Relaxed structures: IrPtGeSi

One point defect at a time was put into IrPtGeSi: Ir-on-Si antisite; Pt vacancy; N interstitial. The perfect cell has 32 atoms. Its lattice was held, and the atoms relaxed.

A neutral Ir-on-Si antisite in IrPtGeSi (Pmc21), 32-atom cell, relaxed in PBEsol:
32
Lattice="0 6.0828 5.4925 0 -6.0828 5.4925 7.2341 0 -5.4925" pbc="T T T"
Ge 5.425 0.973 -1.017
Pt 5.436 -2.73 0.006
Ir 3.654 -0.33 0.034
Pt 5.368 3.342 0.008
Si 3.653 1.941 0.987
Ge 1.806 -0.941 1.736
Ge 5.428 5.142 1.736
Ge 5.514 -1.024 1.832
Pt 5.203 -3.445 2.68
Ir 0 0.398 2.734
Pt 2.032 2.638 2.68
Ir 3.561 -5.796 2.766
Pt 1.796 -3.304 2.767
Ir 3.673 0.287 2.766
Pt 5.438 2.779 2.767
Si 3.598 -1.959 3.755
Si 0 -1.941 3.763
Si 3.636 4.124 3.755
Ge 1.843 -5.104 4.512
Ge 1.809 0.973 4.476
Ge 5.392 0.978 4.512
Pt 1.799 -2.73 5.498
Ir 0 -0.29 5.509
Ir 3.58 -0.33 5.527
Pt 1.866 3.342 5.501
Ir 0 5.759 5.465
Si 0 2.033 6.449
Si 0 -4.086 6.476
Si 3.581 1.941 6.48
Ge 1.72 -1.024 7.325
Ir 0 0.463 8.262
Ir 0 -2.079 9.088

A neutral Pt vacancy in IrPtGeSi (Pmc21), 32-atom cell, relaxed in PBEsol:
31
Lattice="0 6.0828 5.4925 0 -6.0828 5.4925 7.2341 0 -5.4925" pbc="T T T"
Si 7.229 -1.986 -1.764
Si 7.232 4.102 -1.666
Ge 5.449 0.949 -1.007
Pt 5.447 -2.751 0.033
Ir 3.635 -0.318 0.021
Pt 5.404 3.331 0.033
Ir 7.216 5.765 0.021
Si 3.6 -4.123 0.991
Si 3.586 1.981 1.034
Ge 1.809 -0.996 1.734
Ge 5.448 -0.939 1.716
Ge 5.403 5.143 1.716
Pt 1.809 -3.359 2.718
Ir 3.586 -5.786 2.757
Pt 5.514 -3.341 2.774
Ir 0.02 0.321 2.753
Ir 3.597 0.321 2.753
Pt 5.337 2.742 2.774
Si 3.623 -1.986 3.729
Si 3.619 4.102 3.826
Ge 1.809 1.131 4.312
Ge 1.809 -5.106 4.513
Ge 5.402 0.949 4.486
Pt 1.809 3.385 5.356
Ir 0.068 -0.324 5.482
Ir 3.549 -0.324 5.482
Pt 1.809 -2.773 5.559
Si 0.031 -4.102 6.526
Si 0.017 1.96 6.484
Ge 1.809 -1.026 7.216
Ir 0.031 0.297 8.249

A neutral N interstitial in IrPtGeSi (Pmc21), 32-atom cell, relaxed in PBEsol:
33
Lattice="0 6.0828 5.4925 0 -6.0828 5.4925 7.2341 0 -5.4925" pbc="T T T"
Ir 7.227 0.345 -2.659
Ge 5.395 0.977 -0.961
N 3.617 -2.537 -0.142
Pt 5.833 -2.75 0.046
Pt 5.393 3.377 0.025
Ir 3.617 -0.361 0.124
Si 3.617 -3.972 1.047
Si 3.617 1.957 1.034
Si 7.132 1.92 1.074
Ge 1.792 -0.953 1.815
Ge 5.442 -0.953 1.815
Ge 5.441 5.135 1.778
Pt 1.891 -3.319 2.77
Pt 5.343 -3.319 2.77
Ir 3.617 0.367 2.84
Pt 1.76 2.733 2.77
Pt 5.474 2.733 2.77
Ir 3.617 -5.823 2.858
Si 3.617 4.002 3.639
Si 0.056 -1.941 3.757
Si 3.617 -1.898 3.842
Si 7.178 -1.941 3.757
Ge 1.839 -5.106 4.532
Ge 1.785 1.006 4.541
Ge 5.45 1.006 4.541
Pt 1.841 -2.706 5.517
Pt 1.401 3.332 5.539
Ir 0 -0.285 5.569
Ir 3.617 -0.186 5.592
Ir 0 5.798 5.569
Si 0.102 -4.162 6.567
Ge 1.793 -0.947 7.271
Ir 0.007 0.345 8.326
